Relaxed structures: SnHfSi2O7

The amount of Ge in SnHfSi2O7 was varied, by putting it in place of one Si atom in cells of 33 and 22 atoms. In each cell the atoms and the lattice relaxed.

SnHfSi2O7 (C2), relaxed in HSE06:
{"group": "C2", "cell": {"a": 7.015, "b": 8.72, "c": 4.663, "beta": 100.72}, "sites": [["Hf", "2a", 0, 0.9999, 0], ["O", "2b", 0, 0.625, 0.5], ["O", "4c", 0.1366, 0.1897, 0.2671], ["O", "4c", 0.1782, 0.8394, 0.2396], ["O", "4c", 0.2117, 0.0456, 0.7647], ["Si", "4c", 0.2097, 0.68, 0.4252], ["Sn", "2a", 0, 0.39, 0]]}

SnHfSi2O7 (C2), relaxed in PBE0:
{"group": "C2", "cell": {"a": 7.015, "b": 8.715, "c": 4.662, "beta": 100.69}, "sites": [["Hf", "2a", 0, 0.9998, 0], ["O", "2b", 0, 0.625, 0.5], ["O", "4c", 0.1368, 0.1899, 0.2667], ["O", "4c", 0.1784, 0.8393, 0.2396], ["O", "4c", 0.2114, 0.0455, 0.764], ["Si", "4c", 0.2099, 0.68, 0.4255], ["Sn", "2a", 0, 0.3901, 0]]}

Ge substituting for Si in SnHfSi2O7 (C2), 16.7% Ge, relaxed in HSE06:
33
Lattice="4.3899 4.3684 -4.6214 4.4011 -4.3662 -4.6086 -6.1746 0.0147 -4.6084" pbc="T T T"
O 0.965 1.662 -10.465
O 0.671 -1.38 -10.312
O 3.408 0.432 -10.3
Sn -1.778 -0.944 -9.163
Sn 5.17 -0.943 -9.223
Hf 1.693 0.054 -9.247
Hf -1.778 4.36 -9.206
O 2.845 -1.324 -8.205
O 0.037 0.427 -8.111
O 7.106 0.384 -8.137
O -0.715 2.989 -8.089
O -1.066 -2.679 -7.966
O 2.447 1.695 -7.997
Ge 2.879 -2.798 -7.271
Si 6.374 1.563 -7.296
Si -0.684 1.597 -7.24
O 4.822 1.1 -7.006
O 1.25 -3.373 -6.931
O -2.233 1.145 -6.91
Si -0.245 -2.792 -6.568
Si -3.783 1.593 -6.56
Si 3.301 1.593 -6.607
O 3.719 -2.7 -5.755
O 0.122 1.663 -5.824
O -0.098 -1.404 -5.739
O -4.469 0.419 -5.665
O 2.585 0.423 -5.73
O 3.414 2.965 -5.739
Sn -2.644 -0.935 -4.611
Hf 0.925 -0.008 -4.632
O -0.785 0.278 -3.562
O 1.966 -1.407 -3.523
O 1.569 1.646 -3.359

Ge substituting for Si in SnHfSi2O7 (C2), 16.7% Ge, relaxed in PBEsol:
33
Lattice="4.3786 4.3448 -4.6208 4.3873 -4.3393 -4.6073 -6.1722 0.0132 -4.6221" pbc="T T T"
O 0.957 1.66 -10.464
O 0.638 -1.358 -10.318
O 3.387 0.408 -10.31
Hf 1.68 0.052 -9.252
Sn -1.795 -0.891 -9.178
Sn 5.175 -0.9 -9.222
Hf -1.788 4.339 -9.217
O 2.835 -1.305 -8.212
O 0.022 0.4 -8.119
O 7.079 0.359 -8.129
O -0.696 2.985 -8.111
O -1.089 -2.666 -7.986
O 2.412 1.685 -8.005
Ge 2.873 -2.784 -7.269
Si 6.366 1.564 -7.288
Si -0.679 1.591 -7.243
O 4.804 1.096 -7.012
O 1.237 -3.398 -6.95
O -2.238 1.134 -6.925
Si -0.26 -2.784 -6.586
Si -3.797 1.589 -6.58
Si 3.275 1.59 -6.615
O 0.131 1.651 -5.823
O 3.708 -2.681 -5.743
O -0.095 -1.394 -5.749
O -4.472 0.394 -5.685
O 2.584 0.398 -5.73
O 3.375 2.962 -5.726
Sn -2.673 -0.894 -4.611
Hf 0.915 -0.011 -4.641
O -0.784 0.243 -3.558
O 1.982 -1.381 -3.528
O 1.549 1.644 -3.371

Ge substituting for Si in SnHfSi2O7 (C2), 16.7% Ge, relaxed in r2SCAN:
33
Lattice="4.3776 4.3383 -4.61 4.3882 -4.3395 -4.6009 -6.1822 0.0122 -4.623" pbc="T T T"
O 0.92 1.662 -10.435
O 0.622 -1.371 -10.3
O 3.36 0.408 -10.328
Sn -1.791 -0.916 -9.177
Sn 5.149 -0.931 -9.209
Hf 1.673 0.043 -9.238
Hf -1.802 4.324 -9.208
O 2.848 -1.323 -8.206
O 0.032 0.398 -8.078
O 7.106 0.356 -8.076
O -0.68 2.973 -8.106
O -1.081 -2.647 -7.989
O 2.425 1.695 -8.003
Ge 2.869 -2.794 -7.258
Si 6.361 1.549 -7.264
Si -0.687 1.589 -7.232
O 1.23 -3.374 -6.96
O 4.801 1.093 -7.002
O -2.249 1.165 -6.931
Si -0.262 -2.783 -6.589
Si -3.805 1.591 -6.583
Si 3.276 1.581 -6.611
O 2.554 0.401 -5.751
O 0.1 1.659 -5.805
O 3.682 -2.678 -5.726
O -0.095 -1.41 -5.74
O -4.496 0.402 -5.707
O 3.387 2.94 -5.716
Sn -2.69 -0.911 -4.614
Hf 0.913 -0.028 -4.631
O 1.982 -1.398 -3.516
O -0.767 0.243 -3.526
O 1.558 1.659 -3.37

Ge substituting for Si in SnHfSi2O7 (C2), 16.7% Ge, relaxed in PBE0:
33
Lattice="4.3886 4.3659 -4.6196 4.3994 -4.3634 -4.6068 -6.1751 0.0144 -4.6091" pbc="T T T"
O 0.962 1.662 -10.461
O 0.667 -1.38 -10.311
O 3.404 0.43 -10.3
Sn -1.78 -0.942 -9.163
Sn 5.169 -0.941 -9.221
Hf 1.69 0.053 -9.246
Hf -1.779 4.356 -9.204
O 2.844 -1.324 -8.203
O 0.037 0.425 -8.107
O 7.104 0.382 -8.131
O -0.716 2.987 -8.087
O -1.068 -2.676 -7.967
O 2.446 1.696 -7.997
Ge 2.877 -2.796 -7.267
Si 6.372 1.562 -7.291
Si -0.685 1.596 -7.238
O 4.82 1.099 -7.003
O 1.248 -3.37 -6.93
O -2.234 1.143 -6.909
Si -0.248 -2.791 -6.568
Si -3.784 1.592 -6.561
Si 3.299 1.592 -6.607
O 3.715 -2.697 -5.752
O 0.119 1.663 -5.821
O -0.103 -1.404 -5.737
O -4.472 0.418 -5.668
O 2.582 0.421 -5.732
O 3.411 2.963 -5.737
Sn -2.642 -0.933 -4.611
Hf 0.924 -0.008 -4.631
O -0.784 0.276 -3.558
O 1.967 -1.407 -3.522
O 1.569 1.646 -3.36

Ge substituting for Si in SnHfSi2O7 (C2), 25% Ge, relaxed in HSE06 (doubtful: the cells may differ in a second way, such as a distortion that only some of them made, so their differences needn't come from the stated change):
22
Lattice="-2.6756 -4.3367 -4.623 -2.6923 4.3771 -4.6515 7.1027 -0.0134 0.0131" pbc="T T T"
Hf -5.301 0.033 -9.265
O 0.031 0.308 -8.2
Ge -0.655 1.635 -7.299
O -2.324 1.236 -6.945
Si 3.221 1.613 -6.598
O 3.578 -2.674 -5.832
O 0.219 1.644 -5.806
O -0.015 -1.426 -5.742
O 2.61 0.4 -5.687
O 3.204 3.001 -5.721
Sn 4.194 -0.912 -4.701
Hf 0.822 0.033 -4.627
Sn 1.102 3.438 -4.615
O 2.119 -1.279 -3.6
O -0.781 0.415 -3.49
O -1.773 2.913 -3.53
O 1.676 1.715 -3.405
O 5.076 -2.764 -3.338
Si 5.494 1.526 -2.651
O 3.973 0.957 -2.34
Si 2.47 1.546 -1.986
O 1.64 0.426 -1.151

Ge substituting for Si in SnHfSi2O7 (C2), 25% Ge, relaxed in PBEsol (doubtful: this method may have relaxed the cell to another structure than the given one):
22
Lattice="-2.653 -4.3278 -4.6276 -2.6684 4.3544 -4.6442 7.0547 -0.0123 0.0055" pbc="T T T"
O 0.072 0.25 -8.187
Ge -0.651 1.579 -7.306
O -2.315 1.024 -7.035
Si 3.225 1.57 -6.631
O 3.638 -2.692 -5.839
O 0.154 1.669 -5.765
O 3.374 2.954 -5.77
O -0.124 -1.376 -5.724
O 2.545 0.397 -5.713
Hf -2.63 4.331 -4.667
Sn 4.28 -0.904 -4.646
Hf 0.835 0.029 -4.621
Sn 0.877 3.453 -4.566
O 2.062 -1.291 -3.596
O -0.819 0.375 -3.506
O -1.586 2.96 -3.534
O 5.033 -2.696 -3.377
O 1.583 1.69 -3.381
Si 5.509 1.554 -2.652
O 3.955 1.067 -2.354
Si 2.425 1.578 -1.98
O 1.702 0.398 -1.103

Ge substituting for Si in SnHfSi2O7 (C2), 25% Ge, relaxed in r2SCAN (doubtful: the cells may differ in a second way, such as a distortion that only some of them made, so their differences needn't come from the stated change):
22
Lattice="-2.6892 -4.3005 -4.6244 -2.7036 4.3391 -4.6529 7.1008 -0.0114 0.0334" pbc="T T T"
O 0.014 0.298 -8.129
Ge -0.653 1.666 -7.272
O -2.346 1.336 -6.957
Si 3.18 1.646 -6.601
O 3.532 -2.664 -5.8
O 0.205 1.666 -5.766
O 0.008 -1.458 -5.727
O 2.589 0.398 -5.722
O 3.117 3.011 -5.686
Sn 4.2 -0.888 -4.733
Hf 0.827 0.02 -4.633
Sn 1.073 3.434 -4.552
Hf -2.656 4.318 -4.633
O 2.18 -1.235 -3.608
O -0.76 0.368 -3.466
O -1.812 2.851 -3.532
O 1.688 1.695 -3.404
O 5.05 -2.697 -3.346
Si 5.48 1.471 -2.625
O 3.965 0.87 -2.332
Si 2.471 1.49 -1.984
O 1.608 0.379 -1.167

Ge substituting for Si in SnHfSi2O7 (C2), 25% Ge, relaxed in PBE0 (doubtful: the cells may differ in a second way, such as a distortion that only some of them made, so their differences needn't come from the stated change):
22
Lattice="-2.6764 -4.3336 -4.6227 -2.6934 4.374 -4.6512 7.1024 -0.0136 0.0148" pbc="T T T"
O 0.029 0.307 -8.196
Ge -0.656 1.635 -7.297
O -2.326 1.238 -6.945
Si 3.219 1.613 -6.597
O 3.575 -2.671 -5.828
O 0.218 1.644 -5.804
O -0.016 -1.426 -5.741
O 2.609 0.398 -5.687
O 3.199 2.999 -5.718
Sn 4.194 -0.909 -4.701
Hf 0.822 0.032 -4.626
Sn 1.099 3.438 -4.612
Hf -2.627 4.366 -4.642
O 2.121 -1.278 -3.6
O -0.779 0.413 -3.486
O -1.774 2.91 -3.53
O 1.677 1.715 -3.406
O 5.075 -2.761 -3.337
Si 5.493 1.523 -2.648
O 3.972 0.954 -2.339
Si 2.469 1.544 -1.986
O 1.638 0.424 -1.154
